Nb2Se3Te (P3m1)

The starting structure is that of NbSe2 (P6_3/mmc), with 1/4 of the Se replaced by Te in one ordered arrangement.

VASP relaxed the cell in PBE+D3(BJ), with PBE PAW potentials (Se, Nb_sv, Te), a 450 eV cutoff, Gaussian smearing of 0.1 eV.

Computing times, on virtual CPUs of a shared server
Method | k-points | One run
PBE+D3(BJ) (VASP) | 12×12×3 | 4.4 min on 1 CPU
One run is the wall time to compute the 6-atom cell from scratch, at fixed geometry with those k-points, plus any analysis of its bands, orbitals and charges, which differs between methods.

The density of states is a broadened average over interpolated bands, and can be 20% or more from the value at the Fermi level itself.

data_Nb2Se3Te
_symmetry_space_group_name_H-M 'P3m1'
_symmetry_Int_Tables_number 156
_cell_length_a 3.472
_cell_length_b 3.472
_cell_length_c 12.465
_cell_angle_alpha 90
_cell_angle_beta 90
_cell_angle_gamma 120
loop_
_atom_site_label
_atom_site_fract_x
_atom_site_fract_y
_atom_site_fract_z
Se1 0.6667 0.3333 0.1108
Se2 0.6667 0.3333 0.3769
Se3 0 0 0.8948
Nb1 0.3333 0.6667 0.7643
Nb2 0.3333 0.6667 0.2444
Te1 0 0 0.6088

Formation energy (eV/atom): PBE+D3(BJ) gives −0.748
Volume per atom (Å³): PBE+D3(BJ) gives 21.69
Density of states at E_F (states/eV per atom): PBE+D3(BJ) gives 0.88

It has no band gap in PBE+D3(BJ), and the states at the Fermi level are mainly Nb d.